Relaxed structures: TaWSSe3

A uniaxial stress strained TaWSSe3 along [11-20]. Positive strain is tensile. The atoms and the rest of the lattice relaxed, so that the only stress is the imposed one.

TaWSSe3 (P3m1), -1% uniaxial strain along [11-20], relaxed in PBE+D3(BJ):
{"group": "Cm", "cell": {"a": 5.767, "b": 3.289, "c": 12.531, "beta": 90.0}, "sites": [["S", "2a", 0.001, 0, 0.6189], ["Se", "2a", 0.001, 0, 0.8806], ["Se", "2a", 0.3323, 0, 0.1195], ["Se", "2a", 0.3323, 0, 0.3863], ["Ta", "2a", 0.3335, 0, 0.7418], ["W", "2a", 0.4998, 0.5, 0.2529]]}

TaWSSe3 (P3m1), -2% uniaxial strain along [11-20], relaxed in PBE+D3(BJ):
{"group": "Cm", "cell": {"a": 5.78, "b": 3.256, "c": 12.546, "beta": 90.0}, "sites": [["S", "2a", 0.0022, 0, 0.6186], ["Se", "2a", 0.0022, 0, 0.8807], ["Se", "2a", 0.3311, 0, 0.1194], ["Se", "2a", 0.3311, 0, 0.3866], ["Ta", "2a", 0.3339, 0, 0.7417], ["W", "2a", 0.4995, 0.5, 0.253]]}

TaWSSe3 (P3m1), -3% uniaxial strain along [11-20], relaxed in PBE+D3(BJ):
{"group": "Cm", "cell": {"a": 5.792, "b": 3.222, "c": 12.564, "beta": 90.01}, "sites": [["S", "2a", 0.0032, 0, 0.6184], ["Se", "2a", 0.0033, 0, 0.8808], ["Se", "2a", 0.33, 0, 0.1192], ["Se", "2a", 0.3302, 0, 0.3869], ["Ta", "2a", 0.3341, 0, 0.7417], ["W", "2a", 0.4993, 0.5, 0.2531]]}

TaWSSe3 (P3m1), -3% uniaxial strain along [11-20], other dimensions held, relaxed in PBE+D3(BJ):
{"group": "Cm", "cell": {"a": 5.754, "b": 3.222, "c": 12.506, "beta": 90.0}, "sites": [["S", "2a", 0.0026, 0, 0.6175], ["Se", "2a", 0.0027, 0, 0.8816], ["Se", "2a", 0.3306, 0, 0.1183], ["Se", "2a", 0.3307, 0, 0.3878], ["Ta", "2a", 0.3339, 0, 0.7417], ["W", "2a", 0.4994, 0.5, 0.2531]]}
